FeCoPt (I4mm)

FeCoPt was modelled from FeCoNi (Fmm2; itself made from Fe by substitution) by replacing Ni by Pt.

How was it computed?
Structure relaxed by PBEsol in the program VASP. Also run on that structure: r2SCAN (VASP). Relaxed separately: the machine-learned potential MACE-MPA-0.

Computing times, on virtual CPUs of a shared server
Method | k-points | One run
PBEsol (VASP) | 16×16×16 | 89 s on 4 CPUs
r2SCAN (VASP) | 16×16×16 | 11 min on 4 CPUs
MACE-MPA-0 | n/a | under 1 s on 1 CPU
One run is the wall time to compute the 3-atom cell from scratch, at fixed geometry with those k-points, plus any analysis of its bands, orbitals and charges, which differs between methods.

The density of states is a broadened average over interpolated bands, and can be 20% or more from the value at the Fermi level itself. Bulk FeCoPt (FeCoPt) was computed with parallel spins. At its relaxed geometry under PBEsol, one antiparallel start ends within 15 meV per magnetic atom, so the true order is left open. The k-mesh alone can make changes of about 3% in the density of states, so its trend here is hardly resolved.

Where are the atoms?
The crystal is tetragonal (I4mm). Its primitive cell in POSCAR format:
FeCoPt
1.0
1.8942 1.8942 0
-1.8942 1.8942 0
1.8942 0 5.1919
Fe Co Pt
1 1 1
Direct
0.989 0.011 0.0219
0.3435 0.6565 0.3129
0.6674 0.3326 0.6651

What does the calculation predict?
Property | Method and value
Formation energy (eV/atom) | PBEsol gives −0.051, MACE-MPA-0 gives −0.087
Spin moment per atom (μB) | PBEsol gives 1.56, r2SCAN gives 1.71
Volume per atom (Å³) | PBEsol gives 12.42, MACE-MPA-0 gives 13.13
Bulk modulus (GPa) | MACE-MPA-0 gives 197
Density of states within 0.4 eV of E_F (states/eV per atom) | PBEsol gives 1.15, r2SCAN gives 0.71

It has no band gap in PBEsol, and the states at the Fermi level are mainly Co d and Fe d. The force field EAM has no result, as it relaxes the crystal to another structure.

What is known of its stability?
At 0 K, MACE-MPA-0 finds no imaginary vibration in a supercell of 48 atoms.